Relaxed structures: Ge

One point defect at a time was put into pure Ge: Ge vacancy; C interstitial. The perfect cell has 32 atoms. Its lattice was held, and the atoms relaxed.

A neutral Ge vacancy in Ge (Ia-3), 32-atom cell, relaxed in PBEsol (GPAW):
{"group": "R3", "cell": {"a": 9.826, "c": 24.07}, "sites": [["Ge", "3a", 0, 0, 0.0785], ["Ge", "3a", 0, 0, 0.1804], ["Ge", "3a", 0, 0, 0.3767], ["Ge", "3a", 0, 0, 0.5728], ["Ge", "3a", 0, 0, 0.6748], ["Ge", "3a", 0, 0, 0.8252], ["Ge", "3a", 0, 0, 0.9281], ["Ge", "9b", 0.0217, 0.2443, 0.4373], ["Ge", "9b", 0.0295, 0.2627, 0.6927], ["Ge", "9b", 0.0325, 0.2696, 0.1899], ["Ge", "9b", 0.0391, 0.2731, 0.9438], ["Ge", "9b", 0.0964, 0.6994, 0.23], ["Ge", "9b", 0.0992, 0.7056, 0.4762], ["Ge", "9b", 0.1002, 0.6962, 0.7273], ["Ge", "9b", 0.1107, 0.6882, 0.9827]]}

A neutral C interstitial in Ge (Ia-3), 32-atom cell, relaxed in PBEsol (GPAW):
33
Lattice="6.9483 -6.9483 0 -6.9483 -6.9483 0 -6.9483 0 -6.9483" pbc="T T T"
Ge -7.816 -11.323 -6.13
Ge -9.514 -7.892 -6.126
Ge -6.084 -5.891 -6.072
Ge -8.189 -4.454 -6.014
Ge -4.579 -2.386 -5.85
Ge -5.903 -12.928 -5.789
Ge -4.269 -9.109 -5.731
Ge -2.131 -7.929 -5.717
Ge -7.971 -9.266 -4.757
Ge -4.516 -4.575 -4.671
Ge -5.987 -7.845 -4.55
Ge -9.525 -5.944 -4.551
Ge -2.311 -5.756 -4.563
Ge -4.527 -11.309 -4.49
Ge -0.877 -9.546 -4.349
Ge 1.081 -8.021 -4.175
Ge -6.069 -4.678 -2.708
Ge -2.285 -2.506 -2.686
Ge -2.484 -9.386 -2.457
Ge -4.564 -7.993 -2.489
Ge -8.078 -6.079 -2.534
Ge 0.958 -4.493 -2.454
Ge -1.259 -5.663 -2.308
Ge 2.634 -8.187 -2.118
Ge -2.497 -11.511 -1.103
Ge -0.984 -7.89 -1.139
Ge 2.378 -5.948 -1.076
Ge -4.652 -5.992 -1.045
Ge 1.027 -2.459 -1.002
Ge -1.067 -1.13 -1.026
Ge 0.528 -9.973 -0.934
Ge -3.033 -4.103 -0.928
C 2.426 -9.575 -0.659
